Relaxed structures: Sn2GeSi

A uniaxial stress strained Sn2GeSi along [100]. Positive strain is tensile. Indices refer to the conventional cell of the ordered crystal (C2). The atoms and the rest of the lattice relaxed, so that the only stress is the imposed one.

Sn2GeSi (C2), relaxed in LAK (VASP):
{"group": "C2", "cell": {"a": 8.745, "b": 8.75, "c": 7.463, "beta": 125.14}, "sites": [["Ge", "4c", 0.0502, 0.3295, 0.871], ["Si", "4c", 0.0483, 0.5501, 0.3792], ["Sn", "4c", 0.0739, 0.7969, 0.872], ["Sn", "4c", 0.0808, 0.0735, 0.3778]]}

Sn2GeSi (C2), relaxed in HSE06 (our DFT code):
{"group": "C2", "cell": {"a": 8.58, "b": 8.582, "c": 7.331, "beta": 125.15}, "sites": [["Ge", "4c", 0.0506, 0.3284, 0.872], ["Si", "4c", 0.0491, 0.5501, 0.378], ["Sn", "4c", 0.074, 0.7978, 0.8723], ["Sn", "4c", 0.0798, 0.0737, 0.3775]]}

Sn2GeSi (C2), -1.2% uniaxial strain along [100], relaxed in r2SCAN (our DFT code):
{"group": "C2", "cell": {"a": 8.486, "b": 8.595, "c": 7.331, "beta": 124.7}, "sites": [["Ge", "4c", 0.0501, 0.3288, 0.8715], ["Si", "4c", 0.0485, 0.5495, 0.3773], ["Sn", "4c", 0.0737, 0.7976, 0.8712], ["Sn", "4c", 0.0794, 0.0741, 0.3763]]}

Sn2GeSi (C2), -1.2% uniaxial strain along [100], relaxed in PBEsol (our DFT code):
{"group": "C2", "cell": {"a": 8.461, "b": 8.572, "c": 7.311, "beta": 124.68}, "sites": [["Ge", "4c", 0.05, 0.3289, 0.8714], ["Si", "4c", 0.0484, 0.5496, 0.3772], ["Sn", "4c", 0.0736, 0.7975, 0.8709], ["Sn", "4c", 0.0795, 0.0741, 0.3763]]}

Sn2GeSi (C2), -1.2% uniaxial strain along [100], relaxed in LAK (VASP):
{"group": "C2", "cell": {"a": 8.641, "b": 8.753, "c": 7.457, "beta": 124.7}, "sites": [["Ge", "4c", 0.05, 0.3296, 0.8705], ["Si", "4c", 0.0482, 0.55, 0.3787], ["Sn", "4c", 0.0734, 0.7968, 0.8709], ["Sn", "4c", 0.0802, 0.0736, 0.3767]]}

Sn2GeSi (C2), -1.2% uniaxial strain along [100], relaxed in HSE06 (our DFT code):
{"group": "C2", "cell": {"a": 8.478, "b": 8.586, "c": 7.326, "beta": 124.69}, "sites": [["Ge", "4c", 0.0504, 0.3285, 0.8714], ["Si", "4c", 0.0488, 0.55, 0.3774], ["Sn", "4c", 0.0734, 0.7977, 0.8711], ["Sn", "4c", 0.0792, 0.0738, 0.3763]]}

Sn2GeSi (C2), +1.2% uniaxial strain along [100], relaxed in r2SCAN (our DFT code):
{"group": "C2", "cell": {"a": 8.692, "b": 8.588, "c": 7.341, "beta": 125.61}, "sites": [["Ge", "4c", 0.0506, 0.3286, 0.8727], ["Si", "4c", 0.0491, 0.5497, 0.3785], ["Sn", "4c", 0.0748, 0.7978, 0.8735], ["Sn", "4c", 0.0805, 0.0739, 0.3786]]}

Sn2GeSi (C2), +1.2% uniaxial strain along [100], relaxed in PBEsol (our DFT code):
{"group": "C2", "cell": {"a": 8.666, "b": 8.563, "c": 7.319, "beta": 125.62}, "sites": [["Ge", "4c", 0.0506, 0.3287, 0.8727], ["Si", "4c", 0.0491, 0.5498, 0.3786], ["Sn", "4c", 0.0748, 0.7977, 0.8734], ["Sn", "4c", 0.0807, 0.0739, 0.3788]]}

Sn2GeSi (C2), +1.2% uniaxial strain along [100], relaxed in LAK (VASP):
{"group": "C2", "cell": {"a": 8.85, "b": 8.749, "c": 7.471, "beta": 125.59}, "sites": [["Ge", "4c", 0.0504, 0.3294, 0.8715], ["Si", "4c", 0.0486, 0.5502, 0.3798], ["Sn", "4c", 0.0744, 0.797, 0.873], ["Sn", "4c", 0.0813, 0.0735, 0.3787]]}

Sn2GeSi (C2), +1.2% uniaxial strain along [100], relaxed in HSE06 (our DFT code):
{"group": "C2", "cell": {"a": 8.683, "b": 8.579, "c": 7.336, "beta": 125.6}, "sites": [["Ge", "4c", 0.0509, 0.3283, 0.8726], ["Si", "4c", 0.0494, 0.5502, 0.3786], ["Sn", "4c", 0.0745, 0.7979, 0.8735], ["Sn", "4c", 0.0804, 0.0736, 0.3787]]}

Sn2GeSi (C2), +2.4% uniaxial strain along [100], relaxed in r2SCAN (our DFT code):
{"group": "C2", "cell": {"a": 8.796, "b": 8.586, "c": 7.346, "beta": 126.07}, "sites": [["Ge", "4c", 0.0509, 0.3285, 0.8733], ["Si", "4c", 0.0493, 0.5498, 0.3791], ["Sn", "4c", 0.0753, 0.7979, 0.8746], ["Sn", "4c", 0.0811, 0.0738, 0.3797]]}

Sn2GeSi (C2), +2.4% uniaxial strain along [100], relaxed in PBEsol (our DFT code):
{"group": "C2", "cell": {"a": 8.769, "b": 8.561, "c": 7.322, "beta": 126.1}, "sites": [["Ge", "4c", 0.0509, 0.3286, 0.8734], ["Si", "4c", 0.0494, 0.5498, 0.3794], ["Sn", "4c", 0.0753, 0.7977, 0.8746], ["Sn", "4c", 0.0813, 0.0738, 0.3799]]}

Sn2GeSi (C2), +2.4% uniaxial strain along [100], relaxed in LAK (VASP):
{"group": "C2", "cell": {"a": 8.955, "b": 8.748, "c": 7.479, "beta": 126.03}, "sites": [["Ge", "4c", 0.0506, 0.3294, 0.872], ["Si", "4c", 0.0487, 0.5502, 0.3803], ["Sn", "4c", 0.0749, 0.797, 0.874], ["Sn", "4c", 0.0818, 0.0734, 0.3797]]}

Sn2GeSi (C2), +2.4% uniaxial strain along [100], relaxed in HSE06 (our DFT code):
{"group": "C2", "cell": {"a": 8.786, "b": 8.576, "c": 7.341, "beta": 126.06}, "sites": [["Ge", "4c", 0.0512, 0.3283, 0.8733], ["Si", "4c", 0.0497, 0.5502, 0.3793], ["Sn", "4c", 0.075, 0.798, 0.8745], ["Sn", "4c", 0.0809, 0.0735, 0.3798]]}

Sn2GeSi (C2), +2.4% uniaxial strain along [100], other dimensions held, relaxed in r2SCAN (our DFT code):
{"group": "C2", "cell": {"a": 8.796, "b": 8.591, "c": 7.395, "beta": 125.8}, "sites": [["Ge", "4c", 0.0509, 0.3285, 0.8732], ["Si", "4c", 0.0493, 0.5499, 0.3791], ["Sn", "4c", 0.0752, 0.7979, 0.8745], ["Sn", "4c", 0.081, 0.0737, 0.3796]]}

Sn2GeSi (C2), +2.4% uniaxial strain along [100], other dimensions held, relaxed in PBEsol (our DFT code):
{"group": "C2", "cell": {"a": 8.769, "b": 8.567, "c": 7.373, "beta": 125.8}, "sites": [["Ge", "4c", 0.0509, 0.3286, 0.8733], ["Si", "4c", 0.0494, 0.5499, 0.3793], ["Sn", "4c", 0.0752, 0.7977, 0.8745], ["Sn", "4c", 0.0812, 0.0737, 0.3798]]}

Sn2GeSi (C2), +2.4% uniaxial strain along [100], other dimensions held, relaxed in LAK (VASP):
{"group": "C2", "cell": {"a": 8.955, "b": 8.75, "c": 7.524, "beta": 125.79}, "sites": [["Ge", "4c", 0.0506, 0.3294, 0.8719], ["Si", "4c", 0.0487, 0.5503, 0.3803], ["Sn", "4c", 0.0747, 0.797, 0.8739], ["Sn", "4c", 0.0818, 0.0733, 0.3797]]}

Sn2GeSi (C2), +2.4% uniaxial strain along [100], other dimensions held, relaxed in HSE06 (our DFT code):
{"group": "C2", "cell": {"a": 8.786, "b": 8.582, "c": 7.389, "beta": 125.79}, "sites": [["Ge", "4c", 0.0512, 0.3282, 0.8732], ["Si", "4c", 0.0497, 0.5503, 0.3792], ["Sn", "4c", 0.0749, 0.798, 0.8744], ["Sn", "4c", 0.0809, 0.0735, 0.3796]]}
